Relaxed structures: MgZn5O6

One point defect at a time was put into MgZn5O6: O vacancy (site 1 of 4); O vacancy (site 3 of 4); Zn vacancy (site 3 of 3). The perfect cell has 24 atoms. Its lattice was held, and the atoms relaxed.

A neutral O vacancy (site 1 of 4) in MgZn5O6 (R3), 24-atom cell, relaxed in PBE (VASP):
23
Lattice="-5.6936 0 0 2.8468 -4.9308 0 0 3.2872 10.57" pbc="T T T"
Zn -2.857 -1.654 0.005
O -0.94 -1.634 0.636
O -3.804 0.025 0.601
O 1.878 -3.284 0.674
Zn -3.796 -0.017 2.615
Zn 1.902 -3.312 2.695
Zn -0.93 -1.644 2.669
O -0.012 -3.318 3.335
O -2.841 -1.644 3.317
O 0.032 -0.014 3.352
Mg -2.794 -1.729 5.287
Zn 0.198 0.007 5.391
Zn -2.954 1.481 5.382
O -0.913 -1.632 5.906
O -0.977 1.62 5.897
Zn -3.849 0.079 7.664
Zn -0.951 -1.599 7.929
Zn -0.981 1.662 7.919
O -2.898 -1.561 8.474
O -2.888 1.648 8.549
O 0.015 0.041 8.564
Zn -2.87 -1.611 10.525
Mg 0.011 0.019 10.563

A neutral O vacancy (site 3 of 4) in MgZn5O6 (R3), 24-atom cell, relaxed in PBE (VASP):
23
Lattice="-5.6936 0 0 2.8468 -4.9308 0 0 3.2872 10.57" pbc="T T T"
Mg 0 -3.287 0.089
Zn -2.847 -1.644 0.057
O 1.905 -3.308 0.685
O -0.935 -1.627 0.685
O -3.817 0.004 0.685
Zn 1.992 -3.414 2.706
Zn -0.886 -1.499 2.706
Zn -3.953 -0.018 2.706
O 0 -3.287 3.232
O -2.847 -1.644 3.286
Zn 0 0 5.04
Zn 0 -3.287 5.265
Mg -2.847 -1.644 5.291
O -0.936 -1.61 5.871
O -3.831 -0.006 5.871
O -0.926 1.616 5.871
Zn -0.915 -1.621 7.9
Zn -3.832 0.018 7.9
Zn -0.946 1.603 7.9
O -2.847 -1.644 8.511
O 0 0 8.644
O -2.847 1.644 8.577
Zn -2.847 -1.644 10.534

A neutral Zn vacancy (site 3 of 3) in MgZn5O6 (R3), 24-atom cell, spin-polarized, relaxed in PBE (VASP):
23
Lattice="-5.6936 0 0 2.8468 -4.9308 0 0 3.2872 10.57" pbc="T T T"
Mg 0 -3.287 -0.001
Zn -2.847 -1.644 0.025
Zn 0 0 0.034
O 1.877 -3.278 0.625
O -0.946 -1.666 0.625
O -3.778 0.014 0.625
Zn 1.91 -3.3 2.648
Zn -0.944 -1.627 2.648
Zn -3.813 -0.004 2.648
O 0 0 3.084
O -2.847 -1.644 3.25
O 0 -3.287 3.264
Mg -2.847 -1.644 5.232
Zn -2.847 1.644 5.289
O -1.066 -1.852 5.987
O -3.557 0.002 5.987
O -1.071 1.849 5.987
Zn -0.938 -1.633 7.897
Zn -3.811 0.004 7.897
Zn -0.945 1.629 7.897
O -2.847 -1.644 8.599
O 0 0 8.578
O -2.847 1.644 8.601
